Relaxed structures: Pt2Sn5

The outermost plane of Sn on both faces of a (10-11) film of Pt2Sn5 was replaced by Ga, Ge or Pb. The film has 14 atoms in its cell. They relaxed, at the in-plane lattice that an earlier step gave it.

A (10-11) film of Pt2Sn5, about 8 Å thick, relaxed in PBEsol:
14
Lattice="4.5567 0 0 -2.2783 9.2197 0 0 0 19.9836" pbc="T T F"
Sn 2.278 6.952 6.597
Sn 0 3.114 7.32
Sn 0 8.662 7.736
Pt 0 5.824 7.882
Pt 2.278 2.051 8.529
Sn 2.278 4.79 8.841
Sn 0 0.695 9.545
Sn 0 6.828 10.439
Sn 2.278 2.733 11.143
Pt 2.278 5.471 11.454
Pt 0 1.698 12.102
Sn 2.278 8.08 12.247
Sn 0 4.408 12.664
Sn 2.278 0.571 13.386

A (10-11) film of Pt2Sn5, about 8 Å thick, relaxed in r2SCAN:
14
Lattice="4.5567 0 0 -2.2783 9.2197 0 0 0 19.9836" pbc="T T F"
Sn 2.278 6.96 6.551
Sn 0 3.118 7.268
Sn 0 8.651 7.742
Pt 0 5.822 7.881
Pt 2.278 2.055 8.526
Sn 2.278 4.785 8.826
Sn 0 0.725 9.534
Sn 0 6.797 10.45
Sn 2.278 2.737 11.158
Pt 2.278 5.467 11.457
Pt 0 1.7 12.103
Sn 2.278 8.09 12.242
Sn 0 4.405 12.715
Sn 2.278 0.562 13.432

A (10-11) film of Pt2Sn5, about 8 Å thick, with Ga for the outermost Sn, relaxed in PBEsol:
14
Lattice="4.5567 0 0 -2.2783 9.2197 0 0 0 19.7883" pbc="T T F"
Sn 0 9.06 6.945
Sn 0 3.651 7.138
Ga 2.278 7.635 7.767
Pt 0 6.396 8.127
Pt 2.278 2.33 8.223
Sn 2.278 4.99 8.84
Sn 0 1.01 8.991
Sn 0 6.512 10.798
Sn 2.278 2.532 10.948
Pt 2.278 5.192 11.565
Pt 0 1.126 11.661
Ga 0 9.107 12.021
Sn 0 3.871 12.651
Sn 2.278 7.681 12.844

A (10-11) film of Pt2Sn5, about 8 Å thick, with Ga for the outermost Sn, relaxed in r2SCAN:
14
Lattice="4.5567 0 0 -2.2783 9.2197 0 0 0 19.7883" pbc="T T F"
Sn 0 9.058 6.889
Sn 0 3.668 7.1
Ga 2.278 7.661 7.77
Pt 0 6.405 8.14
Pt 2.278 2.339 8.219
Sn 2.278 4.998 8.828
Sn 0 1.029 8.969
Sn 0 6.493 10.819
Sn 2.278 2.525 10.96
Pt 0 1.118 11.648
Pt 2.278 5.183 11.569
Ga 0 9.081 12.019
Sn 0 3.854 12.689
Sn 2.278 7.683 12.899

A (10-11) film of Pt2Sn5, about 8 Å thick, with Ge for the outermost Sn, relaxed in PBEsol:
14
Lattice="4.5567 0 0 -2.2783 9.2197 0 0 0 19.7883" pbc="T T F"
Ge 2.278 6.955 6.823
Sn 0 3.166 7.257
Sn 0 8.724 7.473
Pt 0 5.934 7.807
Pt 2.278 2.075 8.418
Sn 2.278 4.826 8.766
Sn 0 0.656 9.398
Sn 0 6.866 10.39
Sn 2.278 2.696 11.023
Pt 2.278 5.447 11.371
Pt 0 1.588 11.982
Sn 2.278 8.018 12.316
Sn 0 4.356 12.532
Ge 2.278 0.567 12.965

A (10-11) film of Pt2Sn5, about 8 Å thick, with Ge for the outermost Sn, relaxed in r2SCAN:
14
Lattice="4.5567 0 0 -2.2783 9.2197 0 0 0 19.7883" pbc="T T F"
Ge 2.278 7.002 6.799
Sn 0 3.246 7.183
Sn 0 8.771 7.393
Pt 0 6.005 7.859
Pt 2.278 2.127 8.383
Sn 2.278 4.856 8.766
Sn 0 0.742 9.311
Sn 0 6.78 10.478
Sn 2.278 2.666 11.022
Pt 2.278 5.395 11.405
Pt 0 1.517 11.929
Sn 2.278 7.971 12.395
Sn 0 4.276 12.606
Ge 2.278 0.52 12.989

A (10-11) film of Pt2Sn5, about 8 Å thick, with Pb for the outermost Sn, relaxed in PBEsol:
14
Lattice="4.5567 0 0 -2.2783 9.2197 0 0 0 19.7883" pbc="T T F"
Pb 2.278 6.974 6.363
Sn 0 3.108 7.218
Sn 0 8.625 7.717
Pt 0 5.783 7.813
Pt 2.278 2.04 8.428
Sn 2.278 4.779 8.736
Sn 0 0.709 9.442
Sn 0 6.813 10.346
Sn 2.278 2.743 11.052
Pt 2.278 5.482 11.36
Pt 0 1.739 11.975
Sn 2.278 8.117 12.071
Sn 0 4.414 12.57
Pb 2.278 0.548 13.426

A (10-11) film of Pt2Sn5, about 8 Å thick, with Pb for the outermost Sn, relaxed in r2SCAN:
14
Lattice="4.5567 0 0 -2.2783 9.2197 0 0 0 19.7883" pbc="T T F"
Pb 2.278 6.982 6.316
Sn 0 3.106 7.17
Sn 0 8.611 7.731
Pt 0 5.776 7.811
Pt 2.278 2.041 8.428
Sn 2.278 4.77 8.721
Sn 0 0.733 9.433
Sn 0 6.789 10.355
Sn 2.278 2.752 11.067
Pt 2.278 5.481 11.36
Pt 0 1.746 11.977
Sn 2.278 8.131 12.057
Sn 0 4.416 12.618
Pb 2.278 0.54 13.473
